Relaxed structures: MgHfPtPd

One point defect at a time was put into MgHfPtPd: Pt-on-Mg antisite; Pt-on-Hf antisite; Hf-on-Pt antisite. The perfect cell has 32 atoms. Its lattice was held, and the atoms relaxed.

A neutral Pt-on-Mg antisite in MgHfPtPd (F-43m), 32-atom cell, relaxed in r2SCAN:
{"group": "F-43m", "cell": {"a": 12.944}, "sites": [["Hf", "4c", 0.25, 0.25, 0.25], ["Hf", "4d", 0.25, 0.25, 0.75], ["Hf", "24f", 0, 0, 0.241], ["Mg", "4b", 0, 0, 0.5], ["Mg", "24g", 0.0004, 0.25, 0.75], ["Pd", "16e", 0.1218, 0.1218, 0.6218], ["Pd", "16e", 0.1287, 0.1287, 0.1287], ["Pt", "4a", 0, 0, 0], ["Pt", "16e", 0.1244, 0.1244, 0.3756], ["Pt", "16e", 0.1297, 0.1297, 0.8703]]}

A neutral Pt-on-Mg antisite in MgHfPtPd (F-43m), 32-atom cell, relaxed in PBEsol:
{"group": "F-43m", "cell": {"a": 12.881}, "sites": [["Hf", "4c", 0.25, 0.25, 0.25], ["Hf", "4d", 0.25, 0.25, 0.75], ["Hf", "24f", 0, 0, 0.2413], ["Mg", "4b", 0, 0, 0.5], ["Mg", "24g", 0.0004, 0.25, 0.75], ["Pd", "16e", 0.1222, 0.1222, 0.6222], ["Pd", "16e", 0.1284, 0.1284, 0.1284], ["Pt", "4a", 0, 0, 0], ["Pt", "16e", 0.1245, 0.1245, 0.3755], ["Pt", "16e", 0.1293, 0.1293, 0.8707]]}

A neutral Pt-on-Hf antisite in MgHfPtPd (F-43m), 32-atom cell, relaxed in r2SCAN:
{"group": "F-43m", "cell": {"a": 12.944}, "sites": [["Hf", "4c", 0.25, 0.25, 0.25], ["Hf", "24f", 0, 0, 0.2493], ["Mg", "4a", 0, 0, 0], ["Mg", "4b", 0, 0, 0.5], ["Mg", "24g", 0.0092, 0.25, 0.75], ["Pd", "16e", 0.1234, 0.1234, 0.6234], ["Pd", "16e", 0.1287, 0.1287, 0.1287], ["Pt", "4d", 0.25, 0.25, 0.75], ["Pt", "16e", 0.1219, 0.1219, 0.8781], ["Pt", "16e", 0.126, 0.126, 0.374]]}

A neutral Pt-on-Hf antisite in MgHfPtPd (F-43m), 32-atom cell, relaxed in PBEsol:
{"group": "F-43m", "cell": {"a": 12.881}, "sites": [["Hf", "4c", 0.25, 0.25, 0.25], ["Hf", "24f", 0, 0, 0.2494], ["Mg", "4a", 0, 0, 0], ["Mg", "4b", 0, 0, 0.5], ["Mg", "24g", 0.0084, 0.25, 0.75], ["Pd", "16e", 0.1238, 0.1238, 0.6238], ["Pd", "16e", 0.1283, 0.1283, 0.1283], ["Pt", "4d", 0.25, 0.25, 0.75], ["Pt", "16e", 0.1225, 0.1225, 0.8775], ["Pt", "16e", 0.126, 0.126, 0.374]]}

A neutral Hf-on-Pt antisite in MgHfPtPd (F-43m), 32-atom cell, relaxed in r2SCAN:
{"group": "F-43m", "cell": {"a": 12.944}, "sites": [["Hf", "4a", 0, 0, 0], ["Hf", "16e", 0.1238, 0.1238, 0.3762], ["Hf", "16e", 0.1305, 0.1305, 0.8695], ["Mg", "16e", 0.1233, 0.1233, 0.6233], ["Mg", "16e", 0.1298, 0.1298, 0.1298], ["Pd", "4c", 0.25, 0.25, 0.25], ["Pd", "4d", 0.25, 0.25, 0.75], ["Pd", "24f", 0, 0, 0.2432], ["Pt", "4b", 0, 0, 0.5], ["Pt", "24g", 0.0011, 0.25, 0.25]]}

A neutral Hf-on-Pt antisite in MgHfPtPd (F-43m), 32-atom cell, relaxed in PBEsol:
{"group": "F-43m", "cell": {"a": 12.881}, "sites": [["Hf", "4a", 0, 0, 0], ["Hf", "16e", 0.1239, 0.1239, 0.3761], ["Hf", "16e", 0.1297, 0.1297, 0.8703], ["Mg", "16e", 0.1237, 0.1237, 0.6237], ["Mg", "16e", 0.1295, 0.1295, 0.1295], ["Pd", "4c", 0.25, 0.25, 0.25], ["Pd", "4d", 0.25, 0.25, 0.75], ["Pd", "24f", 0, 0, 0.245], ["Pt", "4b", 0, 0, 0.5], ["Pt", "24g", 0.0012, 0.25, 0.25]]}
